Relaxed structures: Ta2V3Si

Films of Ta2V3Si with (10-10) faces were cut to different thicknesses. Each has the bulk's composition, and bare surfaces. Indices refer to the conventional cell of the ordered crystal (P63/mmc). The in-plane lattice was held at the bulk's, and all atoms relaxed.

Ta2V3Si (P63/mmc), relaxed in PBE (GPAW):
{"group": "P6_3/mmc", "cell": {"a": 4.95, "c": 8.382}, "sites": [["Si", "2a", 0, 0, 0], ["Ta", "4f", "1/3", "2/3", 0.5617], ["V", "6h", 0.1707, 0.3414, 0.25]]}

The (10-10) surface of Ta2V3Si (P63/mmc), 4.3 Å film, relaxed in PBE (GPAW):
12
Lattice="4.9497 0 0 0 8.3819 0 0 0 15.9204" pbc="T T F"
V 2.475 6.286 6.508
Ta 0 4.813 6.753
Ta 0 7.759 6.753
V 1.103 2.095 7.006
V 3.847 2.095 7.006
Si 2.475 0 7.96
Si 2.475 4.191 7.96
V 1.103 6.286 8.915
V 3.847 6.286 8.915
Ta 0 0.623 9.167
Ta 0 3.568 9.167
V 2.475 2.095 9.412

The (10-10) surface of Ta2V3Si (P63/mmc), 8.6 Å film, relaxed in PBE (GPAW):
24
Lattice="4.9497 0 0 0 8.3819 0 0 0 20.1983" pbc="T T F"
V 2.475 6.286 6.428
Ta 0 4.848 6.721
Ta 0 7.725 6.721
V 1.069 2.095 7.162
V 3.88 2.095 7.162
Si 2.475 4.227 7.975
Si 2.475 8.346 7.975
V 1.214 6.286 8.741
V 3.736 6.286 8.741
V 2.475 2.095 9.322
Ta 0 0.527 9.396
Ta 0 3.664 9.396
Ta 2.475 4.718 10.802
Ta 2.475 7.855 10.802
V 0 6.286 10.876
V 1.261 2.095 11.457
V 3.688 2.095 11.457
Si 0 0.036 12.224
Si 0 4.155 12.224
V 1.406 6.286 13.036
V 3.544 6.286 13.036
Ta 2.475 0.657 13.477
Ta 2.475 3.534 13.477
V 0 2.095 13.77

The (10-10) surface of Ta2V3Si (P63/mmc), 12.8 Å film, relaxed in PBE (GPAW):
36
Lattice="4.9497 0 0 0 8.3819 0 0 0 24.4763" pbc="T T F"
V 2.475 6.286 6.42
Ta 0 4.832 6.725
Ta 0 7.741 6.725
V 1.076 2.095 7.154
V 3.874 2.095 7.154
Si 2.475 4.212 7.983
Si 2.475 8.36 7.983
V 1.22 6.286 8.716
V 3.73 6.286 8.716
Ta 0 0.533 9.368
V 2.475 2.095 9.36
Ta 0 3.658 9.368
Ta 2.475 4.706 10.788
V 0 6.286 10.807
Ta 2.475 7.867 10.788
V 1.27 2.095 11.484
V 3.679 2.095 11.484
Si 0 0 12.238
Si 0 4.191 12.238
V 1.27 6.286 12.993
V 3.679 6.286 12.993
Ta 2.475 0.515 13.688
V 0 2.095 13.67
Ta 2.475 3.676 13.688
Ta 0 4.724 15.108
V 2.475 6.286 15.116
Ta 0 7.849 15.108
V 1.22 2.095 15.761
V 3.73 2.095 15.761
Si 2.475 0.021 16.494
Si 2.475 4.17 16.494
V 1.076 6.286 17.322
V 3.874 6.286 17.322
Ta 0 0.641 17.751
Ta 0 3.55 17.751
V 2.475 2.095 18.056
